Relaxed structures: HfVO4

In HfVO4, one V atom in 4 was replaced by Sb, W or Bi. All runs used one cell of 24 atoms, in which the atoms and the lattice relaxed.

HfVO4 (Pmn21), spin-polarized, relaxed in r2SCAN (VASP):
{"group": "Pmn2_1", "cell": {"a": 3.126, "b": 9.269, "c": 4.618}, "sites": [["Hf", "2a", 0, 0.1353, 0.9929], ["O", "2a", 0, 0.2898, 0.3213], ["O", "2a", 0, 0.4784, 0.7156], ["O", "2a", 0, 0.7608, 0.29], ["O", "2a", 0, 0.9688, 0.6925], ["V", "2a", 0, 0.6154, 0.9876]]}

HfVO4 (Pmn21), spin-polarized, relaxed in PBE (Quantum ESPRESSO):
{"group": "Pmn2_1", "cell": {"a": 3.137, "b": 9.36, "c": 4.666}, "sites": [["Hf", "2a", 0, 0.1352, 0.99], ["O", "2a", 0, 0.2902, 0.3234], ["O", "2a", 0, 0.4795, 0.7193], ["O", "2a", 0, 0.7608, 0.2913], ["O", "2a", 0, 0.9683, 0.694], ["V", "2a", 0, 0.6161, 0.9819]]}

Sb substituting for V in HfVO4 (Pmn21), 1 in 4, spin-polarized, relaxed in r2SCAN (VASP):
24
Lattice="-3.1398 0.0075 -4.668 3.1398 0.0075 -4.668 0 -9.3486 0.015" pbc="T T T"
V -0.005 -3.517 -9.321
O 0.006 -4.875 -7.925
O 0.022 -0.283 -7.909
V -1.57 -5.695 -6.96
Hf 1.57 -1.29 -6.984
O 0.021 -6.659 -6.132
O -0.031 -2.184 -6.03
O -1.57 -4.496 -5.654
O 1.57 -9.08 -5.553
O -1.57 -9.04 -5.573
O 1.57 -4.39 -5.553
V 0.005 -3.525 -4.653
Hf 0.017 -8.125 -4.637
Hf 3.123 -8.125 -4.637
O -1.57 -2.716 -3.791
O 1.57 -2.689 -3.827
O -1.57 -7.154 -3.711
O 1.57 -7.15 -3.684
O -0.006 -4.883 -3.257
O -0.022 -0.29 -3.241
Sb -1.57 -5.737 -2.324
Hf 1.57 -1.235 -2.339
O -0.021 -6.667 -1.464
O 0.031 -2.191 -1.362

Sb substituting for V in HfVO4 (Pmn21), 1 in 4, spin-polarized, relaxed in PBE (Quantum ESPRESSO):
24
Lattice="-3.1586 0.002 -4.7126 3.1586 0.002 -4.7126 0 -9.4351 0.0039" pbc="T T T"
V 0.002 -3.557 -9.404
O -0.015 -4.915 -8.014
O 0.026 -0.306 -7.985
Sb 1.579 -5.787 -7.061
V -1.579 -5.743 -7.026
Hf 1.579 -1.316 -7.041
O -0.002 -6.726 -6.201
O -0.038 -2.219 -6.085
O -1.579 -4.545 -5.708
O 1.579 -9.176 -5.619
O -1.579 -9.14 -5.64
O 1.579 -4.415 -5.6
Hf 0.02 -8.207 -4.691
Hf 3.139 -8.207 -4.691
V -0.002 -3.559 -4.692
O 1.579 -2.723 -3.886
O -1.579 -7.237 -3.759
O -1.579 -2.747 -3.828
O 1.579 -7.23 -3.747
O 0.015 -4.917 -3.302
O -0.026 -0.308 -3.272
Hf 1.579 -1.243 -2.363
O 0.002 -6.728 -1.489
O 0.038 -2.221 -1.373

W substituting for V in HfVO4 (Pmn21), 1 in 4, spin-polarized, relaxed in r2SCAN (VASP):
24
Lattice="-3.1126 0.0167 -4.7034 3.1126 0.0167 -4.7034 0 -9.4181 0.0333" pbc="T T T"
Hf -0.002 -8.182 -9.331
O 0.117 -4.921 -7.983
O 0.014 -0.25 -7.964
W 1.556 -5.746 -6.973
Hf 1.556 -1.245 -6.995
O 0.1 -6.711 -6.174
O -0.018 -2.181 -6.088
O -1.556 -4.499 -5.7
O -1.556 -9.099 -5.61
O 1.556 -9.133 -5.565
O 1.556 -4.47 -5.634
V -3.04 -3.521 -4.678
V -0.073 -3.521 -4.678
Hf 0.002 -8.199 -4.628
O 1.556 -2.725 -3.84
O -1.556 -2.649 -3.805
O -1.556 -7.198 -3.724
O 1.556 -7.195 -3.701
O -0.117 -4.938 -3.279
O -0.014 -0.266 -3.261
Hf 1.556 -1.282 -2.383
V 1.556 -5.749 -2.338
O -0.1 -6.727 -1.471
O 0.018 -2.198 -1.385

W substituting for V in HfVO4 (Pmn21), 1 in 4, spin-polarized, relaxed in PBE (Quantum ESPRESSO):
24
Lattice="-3.1223 0.0202 -4.7439 3.1223 0.0202 -4.7439 0 -9.4842 0.0404" pbc="T T T"
Hf -0.003 -8.221 -9.402
O 0.122 -4.936 -8.033
O 0.014 -0.261 -8.047
V -1.561 -5.752 -7.087
W 1.561 -5.769 -7.024
Hf 1.561 -1.249 -7.045
O 0.105 -6.745 -6.22
O -0.021 -2.202 -6.153
O -1.561 -9.162 -5.659
O -1.561 -4.521 -5.731
O 1.561 -4.499 -5.668
O 1.561 -9.194 -5.612
Hf 0.003 -8.241 -4.658
V -3.05 -3.541 -4.705
V -0.072 -3.541 -4.705
O 1.561 -2.772 -3.908
O -1.561 -2.682 -3.86
O -1.561 -7.246 -3.748
O 1.561 -7.245 -3.72
O -0.122 -4.956 -3.289
O -0.014 -0.282 -3.303
Hf 1.561 -1.281 -2.393
O -0.105 -6.766 -1.476
O 0.021 -2.223 -1.409

Bi substituting for V in HfVO4 (Pmn21), 1 in 4, spin-polarized, relaxed in r2SCAN (VASP):
24
Lattice="-3.1924 -0.0976 -4.7161 3.1924 -0.0976 -4.7161 0 -9.5492 -0.1955" pbc="T T T"
O -0.312 -5.033 -8.122
O 0.038 -0.555 -8.034
Hf 1.596 -1.519 -7.089
Hf -1.596 -1.354 -7.066
V -1.596 -5.866 -6.929
O -0.284 -6.95 -6.376
O -0.071 -2.37 -6.095
O 1.596 -9.478 -5.908
O -1.596 -9.424 -5.92
O -1.596 -4.714 -5.641
O 1.596 -4.382 -5.627
Hf 0.017 -8.491 -4.914
V 0.113 -3.623 -4.697
V 3.079 -3.623 -4.697
O 1.596 -7.505 -4.169
O -1.596 -7.649 -3.98
O 1.596 -2.679 -3.93
O -1.596 -2.927 -3.789
O 0.312 -4.935 -3.406
O -0.038 -0.457 -3.318
Bi -1.596 -5.88 -2.59
O 0.284 -6.852 -1.66
O 0.071 -2.273 -1.379
Hf -0.017 -8.394 -0.198

Bi substituting for V in HfVO4 (Pmn21), 1 in 4, spin-polarized, relaxed in PBE (Quantum ESPRESSO):
24
Lattice="-3.2133 -0.1109 -4.7707 3.2133 -0.1109 -4.7707 0 -9.6528 -0.2223" pbc="T T T"
O -0.315 -5.093 -8.232
O 0.041 -0.586 -8.125
Hf 1.607 -1.584 -7.171
Hf -1.607 -1.381 -7.126
V -1.607 -5.938 -6.989
O -0.297 -7.032 -6.47
O -0.079 -2.413 -6.168
O 1.607 -9.612 -6.006
O -1.607 -9.535 -6.023
O -1.607 -4.791 -5.72
O 1.607 -4.398 -5.714
Hf 0.021 -8.617 -4.99
Hf 3.192 -8.617 -4.99
V 0.139 -3.669 -4.733
V 3.074 -3.669 -4.733
O 1.607 -7.618 -4.275
O -1.607 -7.741 -4.058
O 1.607 -2.707 -3.993
O -1.607 -2.957 -3.861
O 0.315 -4.982 -3.461
O -0.041 -0.475 -3.354
Bi -1.607 -5.963 -2.645
O 0.297 -6.921 -1.699
O 0.079 -2.302 -1.398
